Relaxed structures from a DFT study of Rh on Mg's site in MgO (Fm-3m)

They can include metastable forms, forms that only their symmetry keeps from distorting, and reference structures, such as a clean host or a free molecule. Many lattices were held, and may come from another functional.

A supercell with the defect (31 Mg, 32 O and 1 Rh atoms, charge +1), relaxed in r2SCAN:
64
Lattice="0 8.3859 0 -8.3859 0 0 0 0 8.3859" pbc="T T T"
O -6.306 0 0
Mg -4.193 0 0
O -2.081 0 0
Rh 0 0 0
Mg -6.273 2.114 0
O -4.193 2.084 0
Mg -2.114 2.114 0
O 0 2.081 0
O -6.302 4.193 0
Mg -4.193 4.193 0
O -2.084 4.193 0
Mg 0 4.193 0
Mg -6.273 6.273 0
O -4.193 6.302 0
Mg -2.114 6.273 0
O 0 6.306 0
Mg -6.273 0.001 2.113
O -4.193 0 2.084
Mg -2.114 0.001 2.114
O 0 0 2.081
O -6.298 2.089 2.089
Mg -4.193 2.101 2.101
O -2.089 2.089 2.089
Mg 0 2.114 2.114
Mg -6.286 4.193 2.1
O -4.193 4.193 2.092
Mg -2.101 4.193 2.1
O 0 4.193 2.084
O -6.298 6.298 2.089
Mg -4.193 6.286 2.1
O -2.089 6.298 2.089
Mg 0 6.273 2.114
O -6.302 0 4.193
Mg -4.193 0 4.193
O -2.084 0 4.193
Mg 0 0 4.193
Mg -6.286 2.101 4.193
O -4.193 2.092 4.193
Mg -2.101 2.101 4.193
O 0 2.084 4.193
O -6.295 4.193 4.193
Mg -4.193 4.193 4.193
O -2.092 4.193 4.193
Mg 0 4.193 4.193
Mg -6.286 6.286 4.193
O -4.193 6.295 4.193
Mg -2.101 6.286 4.193
O 0 6.302 4.193
Mg -6.273 0 6.273
O -4.193 0 6.302
Mg -2.114 0 6.272
O 0 0 6.305
O -6.298 2.089 6.297
Mg -4.193 2.101 6.286
O -2.089 2.089 6.297
Mg 0 2.114 6.272
Mg -6.286 4.193 6.285
O -4.193 4.193 6.294
Mg -2.101 4.193 6.285
O 0 4.193 6.302
O -6.298 6.298 6.297
Mg -4.193 6.286 6.285
O -2.089 6.298 6.297
Mg 0 6.273 6.272

A supercell with the defect (107 Mg, 108 O and 1 Rh atoms, charge +1), relaxed in r2SCAN:
216
Lattice="0 12.5789 0 -12.5789 0 0 0 0 12.5789" pbc="T T T"
O -10.498 0 0
Mg -8.353 0 0
O -6.289 0 0
Mg -4.225 0 0
O -2.081 0 0
Rh 0 0 0
Mg -10.464 2.116 0
O -8.391 2.089 0
Mg -6.289 2.102 0
O -4.188 2.089 0
Mg -2.115 2.116 0
O 0 2.081 0
O -10.491 4.189 0
Mg -8.382 4.197 0
O -6.29 4.191 0
Mg -4.197 4.197 0
O -2.088 4.189 0
Mg 0 4.226 0
Mg -10.477 6.29 0
O -8.388 6.29 0
Mg -6.289 6.29 0
O -4.191 6.29 0
Mg -2.102 6.29 0
O 0 6.29 0
O -10.491 8.391 0
Mg -8.382 8.382 0
O -6.29 8.388 0
Mg -4.197 8.382 0
O -2.088 8.391 0
Mg 0 8.353 0
Mg -10.464 10.464 0
O -8.391 10.491 0
Mg -6.289 10.477 0
O -4.188 10.491 0
Mg -2.115 10.464 0
O 0 10.497 0
Mg -10.464 0 2.115
O -8.391 0 2.088
Mg -6.289 0 2.102
O -4.188 0 2.088
Mg -2.115 0 2.116
O 0 0 2.081
O -10.491 2.088 2.088
Mg -8.382 2.1 2.1
O -6.29 2.095 2.094
Mg -4.197 2.1 2.1
O -2.088 2.088 2.088
Mg 0 2.116 2.116
Mg -10.479 4.197 2.1
O -8.389 4.19 2.094
Mg -6.289 4.195 2.098
O -4.19 4.19 2.094
Mg -2.1 4.197 2.1
O 0 4.189 2.088
O -10.485 6.29 2.094
Mg -8.385 6.29 2.098
O -6.29 6.29 2.095
Mg -4.194 6.29 2.098
O -2.095 6.29 2.094
Mg 0 6.29 2.102
Mg -10.479 8.382 2.1
O -8.389 8.389 2.094
Mg -6.29 8.385 2.098
O -4.19 8.389 2.094
Mg -2.1 8.382 2.1
O 0 8.391 2.088
O -10.491 10.491 2.088
Mg -8.382 10.48 2.099
O -6.29 10.485 2.094
Mg -4.197 10.48 2.099
O -2.088 10.491 2.088
Mg 0 10.463 2.116
O -10.491 0 4.188
Mg -8.382 0 4.197
O -6.29 0 4.191
Mg -4.197 0 4.197
O -2.088 0 4.189
Mg 0 0 4.226
Mg -10.479 2.1 4.197
O -8.389 2.094 4.19
Mg -6.29 2.098 4.194
O -4.19 2.094 4.19
Mg -2.1 2.1 4.197
O 0 2.089 4.188
O -10.485 4.19 4.19
Mg -8.385 4.194 4.194
O -6.29 4.192 4.192
Mg -4.194 4.194 4.194
O -2.094 4.19 4.19
Mg 0 4.197 4.197
Mg -10.481 6.29 4.194
O -8.387 6.29 4.192
Mg -6.29 6.29 4.194
O -4.192 6.29 4.192
Mg -2.098 6.29 4.194
O 0 6.29 4.191
O -10.485 8.389 4.19
Mg -8.385 8.385 4.194
O -6.29 8.387 4.192
Mg -4.194 8.385 4.194
O -2.094 8.389 4.19
Mg 0 8.382 4.197
Mg -10.479 10.48 4.197
O -8.389 10.485 4.19
Mg -6.29 10.481 4.194
O -4.19 10.485 4.19
Mg -2.1 10.479 4.197
O 0 10.491 4.189
Mg -10.477 0 6.289
O -8.388 0 6.289
Mg -6.29 0 6.289
O -4.191 0 6.289
Mg -2.102 0 6.289
O 0 0 6.289
O -10.485 2.095 6.289
Mg -8.385 2.098 6.289
O -6.29 2.095 6.289
Mg -4.195 2.098 6.289
O -2.095 2.095 6.289
Mg 0 2.102 6.29
Mg -10.481 4.195 6.289
O -8.387 4.192 6.289
Mg -6.29 4.194 6.289
O -4.192 4.192 6.289
Mg -2.098 4.195 6.289
O 0 4.191 6.289
O -10.484 6.29 6.289
Mg -8.385 6.29 6.289
O -6.29 6.29 6.289
Mg -4.194 6.29 6.289
O -2.095 6.29 6.289
Mg 0 6.29 6.289
Mg -10.481 8.385 6.289
O -8.387 8.387 6.289
Mg -6.29 8.385 6.289
O -4.192 8.387 6.289
Mg -2.098 8.385 6.289
O 0 8.388 6.289
O -10.485 10.485 6.289
Mg -8.385 10.481 6.289
O -6.29 10.484 6.289
Mg -4.195 10.481 6.289
O -2.095 10.485 6.289
Mg 0 10.477 6.289
O -10.491 0 8.39
Mg -8.382 0 8.382
O -6.29 0 8.388
Mg -4.197 0 8.382
O -2.089 0 8.39
Mg 0 0 8.353
Mg -10.479 2.1 8.382
O -8.389 2.094 8.389
Mg -6.29 2.098 8.384
O -4.19 2.094 8.389
Mg -2.1 2.1 8.382
O 0 2.089 8.39
O -10.485 4.19 8.389
Mg -8.385 4.194 8.385
O -6.29 4.192 8.387
Mg -4.194 4.194 8.385
O -2.094 4.19 8.389
Mg 0 4.197 8.382
Mg -10.481 6.29 8.384
O -8.387 6.29 8.387
Mg -6.29 6.29 8.385
O -4.192 6.29 8.387
Mg -2.098 6.289 8.384
O 0 6.289 8.388
O -10.485 8.389 8.389
Mg -8.385 8.385 8.385
O -6.29 8.387 8.387
Mg -4.194 8.385 8.385
O -2.094 8.389 8.389
Mg 0 8.382 8.382
Mg -10.479 10.479 8.382
O -8.389 10.485 8.389
Mg -6.29 10.481 8.384
O -4.19 10.485 8.389
Mg -2.1 10.479 8.382
O 0 10.491 8.39
Mg -10.464 0 10.464
O -8.391 0 10.49
Mg -6.289 0 10.477
O -4.188 0 10.49
Mg -2.115 0 10.463
O 0 0 10.497
O -10.491 2.088 10.491
Mg -8.382 2.1 10.479
O -6.29 2.094 10.484
Mg -4.197 2.1 10.479
O -2.088 2.088 10.491
Mg 0 2.116 10.463
Mg -10.479 4.197 10.479
O -8.389 4.19 10.485
Mg -6.289 4.194 10.481
O -4.19 4.19 10.485
Mg -2.1 4.197 10.479
O 0 4.188 10.49
O -10.485 6.289 10.484
Mg -8.385 6.29 10.481
O -6.29 6.29 10.484
Mg -4.194 6.289 10.481
O -2.095 6.29 10.484
Mg 0 6.289 10.477
Mg -10.479 8.382 10.479
O -8.389 8.389 10.485
Mg -6.29 8.385 10.481
O -4.19 8.389 10.485
Mg -2.1 8.382 10.479
O 0 8.391 10.49
O -10.491 10.491 10.491
Mg -8.382 10.479 10.479
O -6.29 10.485 10.484
Mg -4.197 10.479 10.479
O -2.088 10.491 10.491
Mg 0 10.463 10.463

A supercell with the defect (31 Mg, 32 O and 1 Rh atoms, charge +1), relaxed in HSE06 with r2SCAN's correction to the forces for the k-mesh:
64
Lattice="0 8.3936 0 -8.3936 0 0 0 0 8.3936" pbc="T T T"
O -6.327 0.001 0
Mg -4.197 0 0
O -2.067 0 0
Rh 0 0 0
Mg -6.28 2.115 0
O -4.197 2.085 0
Mg -2.115 2.115 0
O 0 2.068 0
O -6.31 4.197 0
Mg -4.197 4.197 0
O -2.085 4.197 0
Mg 0 4.197 0
Mg -6.28 6.28 0
O -4.197 6.31 0
Mg -2.115 6.28 0
O 0 6.327 0
Mg -6.28 0 2.114
O -4.197 0 2.084
Mg -2.115 0 2.114
O 0 0 2.067
O -6.303 2.091 2.091
Mg -4.197 2.103 2.102
O -2.091 2.091 2.091
Mg 0 2.115 2.114
Mg -6.292 4.197 2.102
O -4.197 4.197 2.093
Mg -2.103 4.197 2.102
O 0 4.197 2.084
O -6.303 6.303 2.091
Mg -4.197 6.292 2.102
O -2.091 6.303 2.091
Mg 0 6.28 2.114
O -6.31 0 4.197
Mg -4.197 0 4.197
O -2.085 0 4.197
Mg 0 0 4.197
Mg -6.292 2.103 4.197
O -4.197 2.094 4.197
Mg -2.103 2.103 4.197
O 0 2.085 4.197
O -6.301 4.197 4.197
Mg -4.197 4.197 4.197
O -2.094 4.197 4.197
Mg 0 4.197 4.197
Mg -6.292 6.292 4.197
O -4.197 6.301 4.197
Mg -2.103 6.292 4.197
O 0 6.31 4.197
Mg -6.28 0 6.279
O -4.197 0 6.309
Mg -2.115 0 6.279
O 0 0.001 6.326
O -6.303 2.091 6.303
Mg -4.197 2.103 6.291
O -2.091 2.091 6.303
Mg 0 2.115 6.279
Mg -6.292 4.197 6.291
O -4.197 4.197 6.3
Mg -2.103 4.197 6.291
O 0 4.197 6.309
O -6.303 6.303 6.303
Mg -4.197 6.292 6.291
O -2.091 6.303 6.303
Mg 0 6.28 6.279

A supercell with the defect (31 Mg, 32 O and 1 Rh atoms, charge +1), relaxed in PBEsol with r2SCAN's correction to the forces for the k-mesh:
64
Lattice="0 8.4158 0 -8.4158 0 0 0 0 8.4158" pbc="T T T"
O -6.342 0 0
Mg -4.208 0 0
O -2.075 0.001 0
Rh 0 0.001 0
Mg -6.299 2.118 0
O -4.208 2.089 0
Mg -2.118 2.118 0
O -0.001 2.075 0
O -6.327 4.208 0
Mg -4.208 4.208 0
O -2.089 4.208 0
Mg 0 4.208 0
Mg -6.299 6.299 0
O -4.208 6.327 0
Mg -2.118 6.299 0
O 0 6.342 0
Mg -6.299 0 2.117
O -4.208 0 2.089
Mg -2.118 0 2.117
O 0 0.001 2.074
O -6.32 2.097 2.096
Mg -4.208 2.108 2.108
O -2.097 2.097 2.096
Mg 0 2.118 2.117
Mg -6.309 4.208 2.108
O -4.208 4.208 2.099
Mg -2.108 4.208 2.108
O 0 4.208 2.089
O -6.32 6.32 2.096
Mg -4.208 6.309 2.108
O -2.096 6.32 2.096
Mg 0 6.299 2.117
O -6.327 0 4.208
Mg -4.208 0 4.208
O -2.089 0 4.208
Mg 0 0 4.208
Mg -6.309 2.108 4.208
O -4.208 2.099 4.208
Mg -2.108 2.108 4.208
O 0 2.089 4.208
O -6.318 4.208 4.208
Mg -4.208 4.208 4.208
O -2.099 4.208 4.208
Mg 0 4.208 4.208
Mg -6.309 6.309 4.208
O -4.208 6.318 4.208
Mg -2.108 6.309 4.208
O 0 6.327 4.208
Mg -6.299 0 6.298
O -4.208 0 6.327
Mg -2.118 0 6.298
O -0.001 0 6.341
O -6.32 2.096 6.32
Mg -4.208 2.108 6.308
O -2.097 2.097 6.32
Mg 0 2.118 6.298
Mg -6.309 4.208 6.308
O -4.208 4.208 6.317
Mg -2.108 4.208 6.308
O 0 4.208 6.327
O -6.32 6.32 6.32
Mg -4.208 6.309 6.308
O -2.097 6.32 6.32
Mg 0 6.299 6.298
